Relaxed structures: NaYO2

One point defect at a time was put into NaYO2: Na vacancy (site 2 of 2); Na-on-Y antisite (site 2 of 2); H interstitial. The perfect cell has 32 atoms. Its lattice was held, and the atoms relaxed.

NaYO2 (C2/c), relaxed in PBEsol:
{"group": "C2/c", "cell": {"a": 6.597, "b": 13.135, "c": 5.908, "beta": 122.77}, "sites": [["Na", "4e", 0, 0.0559, 0.25], ["Na", "4e", 0, 0.1804, 0.75], ["O", "8f", 0.2054, 0.4366, 0.2064], ["O", "8f", 0.2287, 0.3119, 0.708], ["Y", "4e", 0, 0.3068, 0.25], ["Y", "4e", 0, 0.4329, 0.75]]}

A neutral Na vacancy (site 2 of 2) in NaYO2 (C2/c), 32-atom cell, spin-polarized, relaxed in PBEsol:
31
Lattice="-6.5975 0 0.0028 -3.2987 6.5673 0.0014 -0.2052 0 -9.9352" pbc="T T T"
O -2.569 2.397 -8.912
O -6.185 5.785 -8.892
Na -1.004 0.641 -8.693
Y -4.303 0.984 -8.691
Y -7.602 4.024 -8.69
O -6.037 2.397 -8.471
O -9.018 5.785 -8.488
O -4.414 0.851 -6.424
O -7.564 4.104 -6.418
Na -5.896 5.822 -6.309
Na -2.6 2.378 -6.225
Y -5.898 2.556 -6.215
Y -9.226 5.674 -6.236
O -0.804 0.827 -5.995
O -4.248 4.094 -5.945
O -9.303 5.737 -3.966
O -5.866 2.468 -3.936
Na -4.2 0.726 -3.724
Y -0.902 0.879 -3.725
Y -4.2 4.027 -3.724
Na -7.499 4.21 -3.722
O -2.535 2.468 -3.511
O -5.695 5.737 -3.479
O -0.999 0.827 -1.456
O -4.153 4.094 -1.502
Na -5.801 2.378 -1.223
Y -2.503 2.556 -1.233
Y -5.773 5.674 -1.209
Na -9.102 5.822 -1.136
O -3.987 0.851 -1.024
O -7.434 4.104 -1.027

A neutral Na-on-Y antisite (site 2 of 2) in NaYO2 (C2/c), 32-atom cell, spin-polarized, relaxed in PBEsol:
32
Lattice="-6.5975 0 0.0028 -3.2987 6.5673 0.0014 -0.2052 0 -9.9352" pbc="T T T"
O -2.571 2.551 -8.917
O -6.006 5.659 -8.935
Na -1.004 0.749 -8.693
Na -4.303 0.888 -8.691
Y -7.602 4.108 -8.69
Na -4.303 4.097 -8.691
O -6.035 2.551 -8.466
O -9.197 5.659 -8.445
O -7.566 4.121 -6.4
O -4.45 0.819 -6.259
Na -2.634 2.346 -6.348
Na -5.919 5.855 -6.28
Y -5.904 2.531 -6.234
Y -9.212 5.688 -6.202
O -0.823 0.837 -5.999
O -4.256 4.08 -5.994
O -5.872 2.478 -3.945
O -9.323 5.73 -3.934
Na -4.2 0.731 -3.724
Y -0.902 0.893 -3.725
Y -4.2 4.011 -3.724
Na -7.499 4.209 -3.722
O -2.529 2.478 -3.503
O -5.675 5.73 -3.511
O -0.98 0.837 -1.452
O -4.145 4.08 -1.454
O -3.951 0.819 -1.189
Y -2.497 2.531 -1.214
Y -5.786 5.688 -1.243
Na -9.079 5.855 -1.165
Na -5.766 2.346 -1.099
O -7.432 4.121 -1.045

A neutral H interstitial in NaYO2 (C2/c), 32-atom cell, spin-polarized, relaxed in PBEsol:
33
Lattice="-6.5975 0 0.0028 -3.2987 6.5673 0.0014 -0.2052 0 -9.9352" pbc="T T T"
O -2.607 2.506 -8.913
O -6.038 5.788 -8.868
Na -0.924 0.797 -8.651
Y -4.292 0.948 -8.707
Y -7.578 4.072 -8.69
Na -4.209 4.245 -8.618
O -5.891 2.546 -8.521
O -9.03 5.79 -8.439
O -4.354 0.975 -6.516
O -7.535 4.055 -6.491
Na -5.734 5.912 -6.487
Na -2.55 2.394 -6.2
Y -5.838 2.62 -6.215
Y -8.981 5.758 -6.105
O -0.679 0.884 -5.955
O -4.156 4.167 -5.956
H -6.288 5.829 -4.323
O -5.805 2.533 -3.903
O -9.299 5.79 -3.829
Y -0.808 0.97 -3.727
Y -4.098 4.041 -3.719
Na -7.478 4.192 -3.575
Na -4.212 0.847 -3.536
O -2.488 2.507 -3.492
O -5.657 5.754 -3.424
O -0.947 0.873 -1.443
O -4.097 4.13 -1.427
Na -9.042 5.869 -1.254
Na -5.748 2.43 -1.186
Y -2.442 2.571 -1.215
O -3.932 0.861 -1.052
Y -5.706 5.721 -1.136
O -7.381 4.15 -1.047
